Computed properties of MgNdAu2Al (I-4m2)

MgNdAu2Al was modelled from MgLaAu2Al (I-4m2) by replacing La by Nd.

How was it computed?
The geometry is from PBEsol (VASP, 500 eV cutoff) under symmetry constraints. Single-point runs followed with r2SCAN+SOC (VASP). Values from the machine-learned potential PET-OMat-S follow a separate relaxation.

Computing times, on virtual CPUs of a shared Intel Xeon server
Method | k-points | One run
PBEsol (VASP) | 10×10×10 | 2.3 min on 4 CPUs
r2SCAN+SOC (VASP) | 10×10×10 | 49 min on 16 CPUs
r2SCAN (VASP) | 10×10×10 | 5.3 min on 8 CPUs
mBEEF (VASP) | 10×10×10 | 64 min on 2 CPUs
PET-OMat-S | n/a | under 1 s on 1 CPU
One run is the wall time to compute the 5-atom cell from scratch, at fixed geometry with those k-points, plus any analysis of its bands, orbitals and charges, which differs between methods.

Optical values are for the mean permittivity over polarisations, from direct transitions, broadened by 0.1 eV or more, and lack excitons, local fields and phonons. They have a k-mesh of their own (18×18×18), which can leave them a few per cent off. Free electrons have Gaussian fillings of 0.2 eV here, and an assumed damping of 0.1 eV. In tests on known metals, the reflectance of orange or red light was typically 5 points off, but up to 30 in coloured ones such as copper and gold. Where d or f shells are partly filled, semilocal DFT can put their empty levels several eV too low, or make an insulator a metal, and the spectrum is then far off. PBEsol: Without U the 4f levels lie too near the Fermi level. r2SCAN+SOC: Without U the 4f levels lie too near the Fermi level; the spins' axis needn't be the easy one; such a functional's orbital moments tend to be too small, by 30 to 50% in metallic Fe and Co and several times over in CoO; the orbital moments and any gap depend on which of an open shell's states the run finds, which needn't be the lowest. Bulk MgNdAu2Al was computed with parallel spins. At its relaxed geometry under PBEsol, the lower of two antiparallel starts ends within 15 meV per magnetic atom, so the true order is left open.

What does the calculation predict?
Formation energy (eV/atom): PBEsol gives −0.649, PET-OMat-S gives −0.683
Spin moment per atom (μB): PBEsol gives 0.72, r2SCAN+SOC gives 0.71
Volume per atom (Å³): PBEsol gives 21.01, PET-OMat-S gives 21.72
Reflectance at 589 nm (%): PBEsol gives 60.7
Refractive index at 589 nm: PBEsol gives 1.84

It has no band gap in PBEsol, and the states at the Fermi level are mainly Nd f.

What is known of its stability?
At 0 K, PET-OMat-S finds no imaginary vibration in a supercell of 40 atoms.

Where are the atoms?
Tetragonal, I-4m2 (No. 119), with a = 4.191 Å, c = 11.966 Å
Mg 2c (0, 1/2, 1/4)
Al 2d (1/2, 0, 1/4)
Nd 2a (0, 0, 0)
Au 4e (0, 0, 0.3853)